Relaxed structures: Ga8P5As3

In Ga8P5As3, every Ga atom was replaced by Al or In. Each began in the structure of Ga8P5As3, and the atoms and the lattice relaxed within its symmetry.

Al8P5As3 (Pm), relaxed in PBE (VASP):
{"group": "Pm", "cell": {"a": 6.832, "b": 3.945, "c": 12.951, "beta": 90.0}, "sites": [["Al", "1a", 0.1738, 0, 0.7482], ["Al", "1a", 0.1743, 0, 0.2466], ["Al", "1a", 0.8338, 0, 0.0073], ["Al", "1a", 0.841, 0, 0.5021], ["Al", "1b", 0.3268, 0.5, 0.4966], ["Al", "1b", 0.3325, 0.5, 0.999], ["Al", "1b", 0.6585, 0.5, 0.2479], ["Al", "1b", 0.6593, 0.5, 0.754], ["As", "1a", 0.8353, 0, 0.3111], ["As", "1a", 0.836, 0, 0.8163], ["As", "1b", 0.664, 0.5, 0.5637], ["P", "1a", 0.1699, 0, 0.0618], ["P", "1a", 0.1702, 0, 0.562], ["P", "1b", 0.3305, 0.5, 0.8132], ["P", "1b", 0.3309, 0.5, 0.311], ["P", "1b", 0.6631, 0.5, 0.0631]]}

In8P5As3 (Pm), relaxed in PBE (VASP):
{"group": "Pm", "cell": {"a": 7.39, "b": 4.265, "c": 14.001, "beta": 90.01}, "sites": [["As", "1a", 0.8353, 0, 0.3114], ["As", "1a", 0.8361, 0, 0.8161], ["As", "1b", 0.6644, 0.5, 0.5638], ["In", "1a", 0.1732, 0, 0.7481], ["In", "1a", 0.1736, 0, 0.2466], ["In", "1a", 0.8335, 0, 0.0068], ["In", "1a", 0.841, 0, 0.502], ["In", "1b", 0.3278, 0.5, 0.4966], ["In", "1b", 0.3322, 0.5, 0.999], ["In", "1b", 0.6588, 0.5, 0.2483], ["In", "1b", 0.6598, 0.5, 0.754], ["P", "1a", 0.1694, 0, 0.0617], ["P", "1a", 0.1706, 0, 0.562], ["P", "1b", 0.3304, 0.5, 0.8132], ["P", "1b", 0.3308, 0.5, 0.311], ["P", "1b", 0.663, 0.5, 0.0632]]}

Al8P5As3 (Pm), held on the lattice of Ga8P5As3, relaxed in PBE (VASP):
{"group": "Pm", "cell": {"a": 6.83, "b": 3.944, "c": 12.99, "beta": 90.01}, "sites": [["Al", "1a", 0.1737, 0, 0.7481], ["Al", "1a", 0.1743, 0, 0.2465], ["Al", "1a", 0.8338, 0, 0.0071], ["Al", "1a", 0.8409, 0, 0.5019], ["Al", "1b", 0.3268, 0.5, 0.4965], ["Al", "1b", 0.3325, 0.5, 0.9989], ["Al", "1b", 0.6585, 0.5, 0.2478], ["Al", "1b", 0.6593, 0.5, 0.7539], ["As", "1a", 0.8353, 0, 0.3113], ["As", "1a", 0.836, 0, 0.8164], ["As", "1b", 0.6641, 0.5, 0.5638], ["P", "1a", 0.1699, 0, 0.0619], ["P", "1a", 0.1702, 0, 0.5621], ["P", "1b", 0.3305, 0.5, 0.8133], ["P", "1b", 0.331, 0.5, 0.3111], ["P", "1b", 0.6632, 0.5, 0.0632]]}
